Trigonal Cs3P2Br9 from first principles

Cs3P2Br9 was derived from Cs3Sb2Cl9 (P321) by replacing Sb by P, then replacing Cl by Br.

Method
r2SCAN: meta-GGA DFT (VASP), gave the structure
HSE06@PBE: hybrid DFT (GPAW), at the r2SCAN geometry
PBEsol: plane-wave DFT (VASP), relaxed for itself
SevenNet-0: machine-learned potential, relaxed for itself

Computing times, on virtual CPUs of a shared Intel Xeon server
Method | k-points | One run
r2SCAN (VASP) | 4×4×3 | not given
r2SCAN (GPAW) | 4×4×3 | 8.7 min on 6 CPUs
PBEsol (VASP) | 4×4×3 | not given
rSCAN (Quantum ESPRESSO) | 4×4×3 | not given
HSE06@PBE (GPAW) | 3×3×2 | 4 min on 4 CPUs
SevenNet-0 | n/a | under 1 s on 1 CPU
One run is the wall time to compute the 14-atom cell from scratch, at fixed geometry with those k-points, plus any analysis of its bands, orbitals and charges, which differs between methods.

The formation energy's elemental references include the Br2 molecule and orthorhombic P.

Structure
The crystal is trigonal (P-3m1). Its primitive cell in extended XYZ format, in Å:
14
Lattice="7.702 0 0 -3.851 6.6701 0 0 0 9.354" pbc="T T T"
Br 1.926 3.335 0
Br 2.097 1.21 3.053
Br -1.926 3.335 0
Br 3.851 4.249 3.053
Br -1.754 5.46 6.301
Br 3.851 0 0
Br 0 2.421 6.301
Br 5.605 1.21 3.053
Br 1.754 5.46 6.301
P 0 4.447 7.594
P 3.851 2.223 1.76
Cs 0 4.447 2.955
Cs 3.851 2.223 6.399
Cs 0 0 0

P has 6 Br at 2.40 to 2.84 Å.

Stability
At 0 K, SevenNet-0 finds it unstable, with imaginary vibration at the zone centre (down to 78i cm⁻¹).

Properties
Property | Method and value
Band gap (eV) | r2SCAN gives 1.87, HSE06@PBE gives 2.35, PBEsol gives 1.54
Formation energy (eV/atom) | r2SCAN gives −1.246, PBEsol gives −1.166, SevenNet-0 gives −1.093
Volume per atom (Å³) | r2SCAN gives 34.32, PBEsol gives 32.37, SevenNet-0 gives 38.05
Bulk modulus (GPa) | SevenNet-0 gives 5
Harmonic-mean hole mass (m_e) | r2SCAN gives 1.06, PBEsol gives 1.01

In r2SCAN the gap is direct; the valence edge is mainly Br p and P s; the conduction edge is mainly P p and Br p.